Relaxed structures: Ag2SnPbBr6

Biaxial strain was applied to Ag2SnPbBr6 in the (001) plane. Positive strain is tensile. Indices refer to the conventional cell of the ordered crystal (Cm). The atoms and the rest of the lattice relaxed, so that the only stress is the imposed one.

Ag2SnPbBr6 (Cm), relaxed in r2SCAN (our DFT code):
{"group": "Cm", "cell": {"a": 12.035, "b": 8.902, "c": 7.878, "beta": 119.19}, "sites": [["Ag", "4b", 0.264, 0.2421, 0.9918], ["Br", "2a", 0.1757, 0, 0.7456], ["Br", "2a", 0.1859, 0.5, 0.7753], ["Br", "4b", 0.4, 0.2407, 0.3746], ["Br", "4b", 0.496, 0.2675, 0.9426], ["Pb", "2a", 0.4168, 0, 0.6414], ["Sn", "2a", 0.418, 0.5, 0.6553]]}

Ag2SnPbBr6 (Cm), relaxed in r2SCAN+rVV10 (our DFT code):
{"group": "Cm", "cell": {"a": 11.953, "b": 8.652, "c": 7.745, "beta": 118.73}, "sites": [["Ag", "4b", 0.2622, 0.2488, 0.9887], ["Br", "2a", 0.1763, 0, 0.7399], ["Br", "2a", 0.1811, 0.5, 0.7483], ["Br", "4b", 0.0028, 0.2407, 0.9584], ["Br", "4b", 0.3979, 0.2492, 0.374], ["Pb", "2a", 0.4149, 0, 0.6503], ["Sn", "2a", 0.4183, 0.5, 0.655]]}

Ag2SnPbBr6 (Cm), relaxed in LDA (CP2K):
{"group": "Cm", "cell": {"a": 11.652, "b": 8.537, "c": 7.617, "beta": 118.5}, "sites": [["Ag", "4b", 0.2509, 0.253, 0.0014], ["Br", "2a", 0.1834, 0, 0.7619], ["Br", "2a", 0.1834, 0.5, 0.7573], ["Br", "4b", 0.4192, 0.2512, 0.3752], ["Br", "4b", 0.4928, 0.2536, 0.9436], ["Pb", "2a", 0.4102, 0, 0.6367], ["Sn", "2a", 0.4139, 0.5, 0.6394]]}

Ag2SnPbBr6 (Cm), -1% biaxial strain in the (001) plane, relaxed in r2SCAN (our DFT code):
{"group": "Cm", "cell": {"a": 11.916, "b": 8.808, "c": 7.929, "beta": 118.72}, "sites": [["Ag", "4b", 0.2621, 0.2452, 0.9972], ["Br", "2a", 0.1784, 0, 0.7509], ["Br", "2a", 0.1856, 0.5, 0.7711], ["Br", "4b", 0.4031, 0.2444, 0.3745], ["Br", "4b", 0.4947, 0.2638, 0.9398], ["Pb", "2a", 0.4149, 0, 0.6382], ["Sn", "2a", 0.418, 0.5, 0.6526]]}

Ag2SnPbBr6 (Cm), -1% biaxial strain in the (001) plane, relaxed in PBEsol (our DFT code):
{"group": "Cm", "cell": {"a": 11.682, "b": 8.659, "c": 7.765, "beta": 118.11}, "sites": [["Ag", "4b", 0.2602, 0.2524, 0.9958], ["Br", "2a", 0.185, 0, 0.7622], ["Br", "2a", 0.1863, 0.5, 0.7591], ["Br", "4b", 0.4017, 0.2527, 0.3724], ["Br", "4b", 0.4967, 0.2548, 0.9441], ["Pb", "2a", 0.4115, 0, 0.6414], ["Sn", "2a", 0.4166, 0.5, 0.6487]]}

Ag2SnPbBr6 (Cm), -1% biaxial strain in the (001) plane, relaxed in LDA (CP2K):
{"group": "Cm", "cell": {"a": 11.532, "b": 8.453, "c": 7.674, "beta": 118.14}, "sites": [["Ag", "4b", 0.2513, 0.2539, 0.0068], ["Br", "2a", 0.1834, 0.5, 0.7588], ["Br", "2a", 0.184, 0, 0.7651], ["Br", "4b", 0.4225, 0.2516, 0.3747], ["Br", "4b", 0.4905, 0.2529, 0.9399], ["Pb", "2a", 0.408, 0, 0.6327], ["Sn", "2a", 0.4126, 0.5, 0.6364]]}

Ag2SnPbBr6 (Cm), +1% biaxial strain in the (001) plane, relaxed in r2SCAN (our DFT code):
{"group": "Cm", "cell": {"a": 12.157, "b": 8.986, "c": 7.847, "beta": 119.83}, "sites": [["Ag", "4b", 0.2669, 0.2404, 0.9875], ["Br", "2a", 0.173, 0, 0.7429], ["Br", "2a", 0.1853, 0.5, 0.7798], ["Br", "4b", 0.3981, 0.2374, 0.3751], ["Br", "4b", 0.4962, 0.2708, 0.9439], ["Pb", "2a", 0.4179, 0, 0.6435], ["Sn", "2a", 0.418, 0.5, 0.6566]]}

Ag2SnPbBr6 (Cm), +1% biaxial strain in the (001) plane, relaxed in PBEsol (our DFT code):
{"group": "Cm", "cell": {"a": 11.918, "b": 8.834, "c": 7.666, "beta": 119.15}, "sites": [["Ag", "4b", 0.2604, 0.2513, 0.9877], ["Br", "2a", 0.1828, 0, 0.7603], ["Br", "2a", 0.185, 0.5, 0.76], ["Br", "4b", 0.3995, 0.2511, 0.3742], ["Br", "4b", 0.498, 0.2565, 0.947], ["Pb", "2a", 0.4146, 0, 0.6465], ["Sn", "2a", 0.4185, 0.5, 0.6513]]}

Ag2SnPbBr6 (Cm), +1% biaxial strain in the (001) plane, relaxed in r2SCAN+rVV10 (our DFT code):
{"group": "Cm", "cell": {"a": 12.066, "b": 8.761, "c": 7.65, "beta": 119.12}, "sites": [["Ag", "4b", 0.2638, 0.2419, 0.9814], ["Br", "2a", 0.1721, 0, 0.7277], ["Br", "2a", 0.1831, 0.5, 0.7561], ["Br", "4b", 0.0049, 0.2341, 0.9631], ["Br", "4b", 0.3938, 0.2431, 0.3741], ["Pb", "2a", 0.4187, 0, 0.6566], ["Sn", "2a", 0.4177, 0.5, 0.6581]]}

Ag2SnPbBr6 (Cm), +1% biaxial strain in the (001) plane, relaxed in LDA (CP2K):
{"group": "Cm", "cell": {"a": 11.765, "b": 8.624, "c": 7.561, "beta": 118.88}, "sites": [["Ag", "4b", 0.2501, 0.2516, 0.9964], ["Br", "2a", 0.1825, 0, 0.7584], ["Br", "2a", 0.1836, 0.5, 0.7575], ["Br", "4b", 0.4167, 0.2501, 0.3758], ["Br", "4b", 0.4947, 0.2549, 0.9466], ["Pb", "2a", 0.4125, 0, 0.6405], ["Sn", "2a", 0.4149, 0.5, 0.6416]]}

Ag2SnPbBr6 (Cm), +2% biaxial strain in the (001) plane, relaxed in r2SCAN (our DFT code):
{"group": "Cm", "cell": {"a": 12.278, "b": 9.075, "c": 7.81, "beta": 120.44}, "sites": [["Ag", "4b", 0.2701, 0.2392, 0.9828], ["Br", "2a", 0.1704, 0, 0.7413], ["Br", "2a", 0.1844, 0.5, 0.784], ["Br", "4b", 0.3962, 0.2346, 0.3754], ["Br", "4b", 0.496, 0.2734, 0.9455], ["Pb", "2a", 0.4189, 0, 0.6457], ["Sn", "2a", 0.4181, 0.5, 0.6575]]}

Ag2SnPbBr6 (Cm), +2% biaxial strain in the (001) plane, relaxed in PBEsol (our DFT code):
{"group": "Cm", "cell": {"a": 12.036, "b": 8.921, "c": 7.646, "beta": 120.22}, "sites": [["Ag", "4b", 0.2754, 0.25, 0.98], ["Br", "2a", 0.1779, 0, 0.7582], ["Br", "2a", 0.1809, 0.5, 0.7606], ["Br", "4b", 0, 0.2424, 0.9519], ["Br", "4b", 0.3881, 0.2502, 0.3742], ["Pb", "2a", 0.4139, 0, 0.6508], ["Sn", "2a", 0.4167, 0.5, 0.6541]]}

Ag2SnPbBr6 (Cm), +2% biaxial strain in the (001) plane, relaxed in r2SCAN+rVV10 (our DFT code):
{"group": "Cm", "cell": {"a": 12.185, "b": 8.848, "c": 7.519, "beta": 119.7}, "sites": [["Ag", "4b", 0.2731, 0.2375, 0.97], ["Br", "2a", 0.166, 0, 0.7146], ["Br", "2a", 0.1814, 0.5, 0.7571], ["Br", "4b", 0.0093, 0.2292, 0.9738], ["Br", "4b", 0.3829, 0.2385, 0.3734], ["Pb", "2a", 0.4215, 0, 0.6676], ["Sn", "2a", 0.4171, 0.5, 0.6621]]}

Ag2SnPbBr6 (Cm), +2% biaxial strain in the (001) plane, relaxed in LDA (CP2K):
{"group": "Cm", "cell": {"a": 11.881, "b": 8.71, "c": 7.496, "beta": 119.24}, "sites": [["Ag", "4b", 0.249, 0.2502, 0.9911], ["Br", "2a", 0.1813, 0, 0.7541], ["Br", "2a", 0.1838, 0.5, 0.7575], ["Br", "4b", 0.4145, 0.2488, 0.3763], ["Br", "4b", 0.4967, 0.2566, 0.9502], ["Pb", "2a", 0.415, 0, 0.6447], ["Sn", "2a", 0.416, 0.5, 0.6441]]}

Ag2SnPbBr6 (Cm), +2% biaxial strain in the (001) plane, other dimensions held, relaxed in r2SCAN (our DFT code):
{"group": "Cm", "cell": {"a": 12.278, "b": 9.075, "c": 7.921, "beta": 119.66}, "sites": [["Ag", "4b", 0.2686, 0.2414, 0.9891], ["Br", "2a", 0.1741, 0, 0.7512], ["Br", "2a", 0.1846, 0.5, 0.7863], ["Br", "4b", 0.3983, 0.235, 0.3739], ["Br", "4b", 0.4919, 0.272, 0.9369], ["Pb", "2a", 0.4191, 0, 0.6396], ["Sn", "2a", 0.4212, 0.5, 0.6589]]}

Ag2SnPbBr6 (Cm), +2% biaxial strain in the (001) plane, other dimensions held, relaxed in PBEsol (our DFT code):
{"group": "Cm", "cell": {"a": 12.036, "b": 8.921, "c": 7.747, "beta": 119.1}, "sites": [["Ag", "4b", 0.273, 0.2491, 0.9863], ["Br", "2a", 0.1805, 0, 0.7637], ["Br", "2a", 0.1843, 0.5, 0.7699], ["Br", "4b", 0.3903, 0.2486, 0.3725], ["Br", "4b", 0.4951, 0.2589, 0.9421], ["Pb", "2a", 0.4162, 0, 0.6475], ["Sn", "2a", 0.4189, 0.5, 0.6528]]}

Ag2SnPbBr6 (Cm), +2% biaxial strain in the (001) plane, other dimensions held, relaxed in r2SCAN+rVV10 (our DFT code):
{"group": "Cm", "cell": {"a": 12.185, "b": 8.848, "c": 7.772, "beta": 119.23}, "sites": [["Ag", "4b", 0.2631, 0.2419, 0.9869], ["Br", "2a", 0.173, 0, 0.7384], ["Br", "2a", 0.1837, 0.5, 0.7688], ["Br", "4b", 0.3987, 0.2405, 0.374], ["Br", "4b", 0.4989, 0.2677, 0.9506], ["Pb", "2a", 0.4192, 0, 0.6495], ["Sn", "2a", 0.4192, 0.5, 0.6562]]}

Ag2SnPbBr6 (Cm), +2% biaxial strain in the (001) plane, other dimensions held, relaxed in LDA (CP2K):
{"group": "Cm", "cell": {"a": 11.881, "b": 8.71, "c": 7.654, "beta": 119.0}, "sites": [["Ag", "4b", 0.2538, 0.2498, 0.9954], ["Br", "2a", 0.1818, 0, 0.7606], ["Br", "2a", 0.1844, 0.5, 0.7651], ["Br", "4b", 0.4122, 0.2487, 0.3755], ["Br", "4b", 0.4935, 0.2565, 0.9416], ["Pb", "2a", 0.4151, 0, 0.6419], ["Sn", "2a", 0.4163, 0.5, 0.6432]]}
